Relaxed structures: B2AsSb

In B2AsSb, one B atom in 14 (next to 3 As and 1 Sb) was replaced by Si, Zn or Ge. All runs used one cell of 28 atoms, in which the atoms and the lattice relaxed.

B2AsSb (R3m), relaxed in LDA (GPAW):
{"group": "R3m", "cell": {"a": 3.508, "c": 17.219}, "sites": [["As", "3a", 0, 0, 0.9989], ["B", "3a", 0, 0, 0.3701], ["B", "3a", 0, 0, 0.8804], ["Sb", "3a", 0, 0, 0.5005]]}

Si substituting for B (next to 3 As and 1 Sb) in B2AsSb (R3m), 1 in 14, relaxed in LDA (GPAW):
{"group": "R3", "cell": {"a": 9.388, "c": 17.362}, "sites": [["As", "3a", 0, 0, 0.7154], ["As", "9b", 0.0534, 0.7898, 0.3853], ["As", "9b", 0.1392, 0.4277, 0.7146], ["B", "3a", 0, 0, 0.8344], ["B", "9b", 0.0428, 0.8104, 0.0117], ["B", "9b", 0.0492, 0.8073, 0.5024], ["B", "9b", 0.1394, 0.4244, 0.8324], ["B", "9b", 0.1449, 0.4342, 0.3432], ["Sb", "3a", 0, 0, 0.2017], ["Sb", "9b", 0.049, 0.8117, 0.8819], ["Sb", "9b", 0.144, 0.4289, 0.213], ["Si", "3a", 0, 0, 0.3452]]}

Zn substituting for B (next to 3 As and 1 Sb) in B2AsSb (R3m), 1 in 14, relaxed in LDA (GPAW):
{"group": "R3", "cell": {"a": 9.36, "c": 17.445}, "sites": [["As", "3a", 0, 0, 0.8579], ["As", "9b", 0.0529, 0.7923, 0.5276], ["As", "9b", 0.1379, 0.4278, 0.8574], ["B", "3a", 0, 0, 0.9766], ["B", "9b", 0.0411, 0.8084, 0.1554], ["B", "9b", 0.05, 0.806, 0.6441], ["B", "9b", 0.1403, 0.4258, 0.9738], ["B", "9b", 0.1462, 0.4341, 0.4861], ["Sb", "3a", 0, 0, 0.3481], ["Sb", "9b", 0.0502, 0.8119, 0.0259], ["Sb", "9b", 0.1444, 0.4287, 0.3561], ["Zn", "3a", 0, 0, 0.4884]]}

Ge substituting for B (next to 3 As and 1 Sb) in B2AsSb (R3m), 1 in 14, relaxed in LDA (GPAW):
{"group": "R3", "cell": {"a": 9.409, "c": 17.377}, "sites": [["As", "3a", 0, 0, 0.1418], ["As", "9b", 0.0438, 0.239, 0.8094], ["As", "9b", 0.1185, 0.7215, 0.1379], ["B", "3a", 0, 0, 0.0226], ["B", "9b", 0.0438, 0.2316, 0.1808], ["B", "9b", 0.0482, 0.2426, 0.6917], ["B", "9b", 0.14, 0.7163, 0.0213], ["B", "9b", 0.1432, 0.7079, 0.5117], ["Ge", "3a", 0, 0, 0.5118], ["Sb", "3a", 0, 0, 0.6576], ["Sb", "9b", 0.0486, 0.2376, 0.3111], ["Sb", "9b", 0.1454, 0.7161, 0.6416]]}
